Trigonal Ca3Ni2Ga7 from first principles

The starting structure is that of Ca3Cu2Al7 (R-3m), with Cu replaced by Ni, and Al replaced by Ga.

VASP relaxed the atoms and the lattice in PBE, with PBE PAW potentials (Ca_pv, Ni_pv, Ga_d), a 520 eV cutoff, Gaussian smearing of 0.1 eV and 6×6×6 k-points along the computed cell's own vectors. The spins are collinear and spin–orbit coupling is left out, so no moment has an orbital part. An atom's moment is the part within a sphere round it, so the atoms' moments needn't add up to the cell's.

Computing times, on virtual CPUs of a shared Intel Xeon server
Method | k-points | Work | Runs | Total CPU time
PBE (VASP) | 6×6×6 | 1 cell of 12 atoms, relaxed | 6 | 11 h
A total includes any relaxation, mostly from another method's geometry, and further runs for band edges, spin states, other properties or references, whose cells and meshes can differ.

The PBE formation energy is against the pure elements, each relaxed by the same method, and has no fitted corrections. In a test on known compounds, such values lay typically 0.05 eV per atom from measured enthalpies, and over 0.18 in one case of ten. It doesn't show whether the crystal is stable against other compounds.

Property | Method and value
Net spin moment of the 12-atom cell | PBE gives 0.00 μB
Formation energy | PBE gives −0.435 eV/atom
Volume | PBE gives 18.64 Å³ per atom

In PBE the state given has no atom with a moment of 0.1 μB or more, and no gap or one of under 0.1 eV. Its spins started with sizes of 1.5 μB on Ni. The crystal was first relaxed from a start with parallel spins, and two other patterns of signs were then tried at that geometry. Both ended with much the same moments as the first. An order that wasn't tried may lie lower. The relaxation kept the symmetry of the atoms and their starting spins. Any distortions of under 0.02 Å were then averaged out.

The crystal is trigonal (R-3m). Its 12-atom cell in JSON:
{"lattice_angstrom": [[-2.7605, 4.7813, 0.0], [2.7605, 4.7813, 0.0], [2.7605, -1.5938, -8.4752]], "species": ["Ca", "Ca", "Ca", "Ni", "Ni", "Ga", "Ga", "Ga", "Ga", "Ga", "Ga", "Ga"], "fractional": [[0.0, 0.0, 0.0], [0.7117, 0.1441, 0.5676], [0.2883, 0.8559, 0.4324], [0.3272, 0.3364, 0.9908], [0.6728, 0.6636, 0.0092], [0.0, 0.5, 0.5], [0.8423, 0.5788, 0.7743], [0.3532, 0.5788, 0.7743], [0.3532, 0.068, 0.7743], [0.6468, 0.932, 0.2257], [0.1577, 0.4212, 0.2257], [0.6468, 0.4212, 0.2257]]}

Spin moments in μB, in the same order of atoms:
PBE: 0.00 0.00 0.00 0.00 0.00 0.00 0.00 0.00 0.00 0.00 0.00 0.00